Crystal record: RbBe3MnF9 (P-6c2)

The starting structure is that of RbBe3ZnF9 (P-6c2), with Zn replaced by Mn.

VASP relaxed the atoms and the lattice in PBE+U, with PBE PAW potentials (Be, F, Mn_pv, Rb_sv), a 520 eV cutoff, Gaussian smearing of 0.05 eV, U = 3.9 eV on Mn d and 4×4×2 k-points along the computed cell's own vectors. r2SCAN was run once at that geometry, with no U, from the same starting spins. The spins are collinear and spin–orbit coupling is left out, so no moment has an orbital part. An atom's moment is the part within a sphere round it, so the atoms' moments needn't add up to the cell's. In a test, such moments on V to Ni lay typically 0.2 to 0.4 μB from measured ordered moments. In a test, a search of spin orders like the one below ended with antiparallel spins for three in four known antiferromagnets, and with parallel ones for seven in eight ferromagnets.

Computing times, on virtual CPUs of a shared server
Method | k-points | Work | Runs | Total CPU time
PBE+U (VASP) | 4×4×2 | 1 cell of 28 atoms, relaxed | 3 | 62 min
r2SCAN (VASP) | 4×4×2 | 1 cell of 28 atoms, fixed geometry | 1 | 50 min
A total includes any relaxation, mostly from another method's geometry, and further runs for band edges, spin states, other properties or references, whose cells and meshes can differ.

The PBE+U formation energy is against the pure elements, each relaxed by the same method but with no U on Mn. It includes the fitted corrections of Wang et al. (2021) that the Materials Project uses: −0.462 eV for each F and −1.668 eV for each Mn. In a test on known compounds, such values lay typically 0.05 eV per atom from measured enthalpies, and over 0.18 in one case of ten. It doesn't show whether the crystal is stable against other compounds.

The crystal is hexagonal (P-6c2). Its 28-atom cell in JSON:
{"lattice_angstrom": [[6.872, 0.0, 0.0], [-3.436, 5.9514, 0.0], [0.0, 0.0, 9.9877]], "species": ["Be", "Be", "Be", "Be", "Be", "Be", "F", "F", "F", "F", "F", "F", "F", "F", "F", "F", "F", "F", "F", "F", "F", "F", "F", "F", "Mn", "Mn", "Rb", "Rb"], "fractional": [[0.5447, 0.6074, 0.25], [0.5447, 0.9373, 0.75], [0.0627, 0.6074, 0.75], [0.3926, 0.4553, 0.75], [0.3926, 0.9373, 0.25], [0.0627, 0.4553, 0.25], [0.4136, 0.3408, 0.6219], [0.9272, 0.5864, 0.6219], [0.6592, 0.0728, 0.6219], [0.6592, 0.5864, 0.3781], [0.569, 0.8517, 0.25], [0.2827, 0.431, 0.25], [0.1483, 0.7173, 0.25], [0.1483, 0.431, 0.75], [0.2827, 0.8517, 0.75], [0.569, 0.7173, 0.75], [0.6592, 0.5864, 0.1219], [0.9272, 0.3408, 0.3781], [0.4136, 0.0728, 0.3781], [0.4136, 0.0728, 0.1219], [0.9272, 0.3408, 0.1219], [0.4136, 0.3408, 0.8781], [0.9272, 0.5864, 0.8781], [0.6592, 0.0728, 0.8781], [0.6667, 0.3333, 0.5], [0.6667, 0.3333, 0.0], [0.0, 0.0, 0.5], [0.0, 0.0, 0.0]]}

Spin moments in μB, in the same order of atoms:
PBE+U: 0.00 0.00 0.00 0.00 0.00 0.00 0.02 0.02 0.02 0.02 0.00 0.00 0.00 0.00 0.00 0.00 0.02 0.02 0.02 0.02 0.02 0.02 0.02 0.02 4.69 4.69 0.00 0.00
r2SCAN: 0.00 0.00 0.00 0.00 0.00 0.00 0.02 0.02 0.02 0.02 0.00 0.00 0.00 0.00 0.00 0.00 0.02 0.02 0.02 0.02 0.02 0.02 0.02 0.02 4.65 4.65 0.00 0.00

Net spin moment of the 28-atom cell: PBE+U gives 10.00 μB, r2SCAN gives 10.00 μB
Formation energy: PBE+U gives −3.411 eV/atom
Volume: PBE+U gives 14.59 Å³ per atom

In PBE+U the state given has parallel spins, and a gap at the computed k-points. Its spins started with sizes of 5 μB on Mn. The crystal was first relaxed from a start with parallel spins, and one other pattern of signs was then tried at that geometry. The first state is the one given. The other had antiparallel spins that cancel, and lay within 1 meV per atom of Mn of it, above or below. So small a difference leaves the true order open. The relaxation kept the symmetry of the atoms and their starting spins. Any distortions of under 0.02 Å were then averaged out.